Relaxed structures: Ba2TiSnO6

Biaxial strain was applied to Ba2TiSnO6 in the (100) plane. Positive strain is tensile. The atoms and the rest of the lattice relaxed, so that the only stress is the imposed one.

Ba2TiSnO6 (P4/mmm), unstable to distortion according to a learned potential, relaxed in PBE (VASP):
{"group": "P4/mmm", "cell": {"a": 4.119, "c": 8.197}, "sites": [["Ba", "2h", 0.5, 0.5, 0.2421], ["O", "2e", 0, 0.5, 0.5], ["O", "2f", 0, 0.5, 0], ["O", "2g", 0, 0, 0.2402], ["Sn", "1b", 0, 0, 0.5], ["Ti", "1a", 0, 0, 0]]}

Ba2TiSnO6 (P4/mmm), -0.8% biaxial strain in the (100) plane, relaxed in PBE (VASP):
{"group": "Pmmm", "cell": {"a": 4.086, "b": 4.143, "c": 8.131}, "sites": [["Ba", "2t", 0.5, 0.5, 0.2577], ["O", "1b", 0.5, 0, 0], ["O", "1d", 0.5, 0, 0.5], ["O", "1e", 0, 0.5, 0], ["O", "1g", 0, 0.5, 0.5], ["O", "2q", 0, 0, 0.2596], ["Sn", "1a", 0, 0, 0], ["Ti", "1c", 0, 0, 0.5]]}

Ba2TiSnO6 (P4/mmm), -1.6% biaxial strain in the (100) plane, relaxed in PBE (VASP):
{"group": "Pmmm", "cell": {"a": 4.053, "b": 4.167, "c": 8.066}, "sites": [["Ba", "2t", 0.5, 0.5, 0.2574], ["O", "1b", 0.5, 0, 0], ["O", "1d", 0.5, 0, 0.5], ["O", "1e", 0, 0.5, 0], ["O", "1g", 0, 0.5, 0.5], ["O", "2q", 0, 0, 0.2594], ["Sn", "1a", 0, 0, 0], ["Ti", "1c", 0, 0, 0.5]]}

Ba2TiSnO6 (P4/mmm), -2.4% biaxial strain in the (100) plane, relaxed in PBE (VASP):
{"group": "Pmmm", "cell": {"a": 4.02, "b": 4.193, "c": 8.0}, "sites": [["Ba", "2t", 0.5, 0.5, 0.2572], ["O", "1b", 0.5, 0, 0], ["O", "1d", 0.5, 0, 0.5], ["O", "1e", 0, 0.5, 0], ["O", "1g", 0, 0.5, 0.5], ["O", "2q", 0, 0, 0.2592], ["Sn", "1a", 0, 0, 0], ["Ti", "1c", 0, 0, 0.5]]}

Ba2TiSnO6 (P4/mmm), -2.4% biaxial strain in the (100) plane, other dimensions held, relaxed in PBE (VASP):
{"group": "Pmmm", "cell": {"a": 4.02, "b": 4.119, "c": 8.0}, "sites": [["Ba", "2t", 0.5, 0.5, 0.2571], ["O", "1b", 0.5, 0, 0], ["O", "1d", 0.5, 0, 0.5], ["O", "1e", 0, 0.5, 0], ["O", "1g", 0, 0.5, 0.5], ["O", "2q", 0, 0, 0.2591], ["Sn", "1a", 0, 0, 0], ["Ti", "1c", 0, 0, 0.5]]}
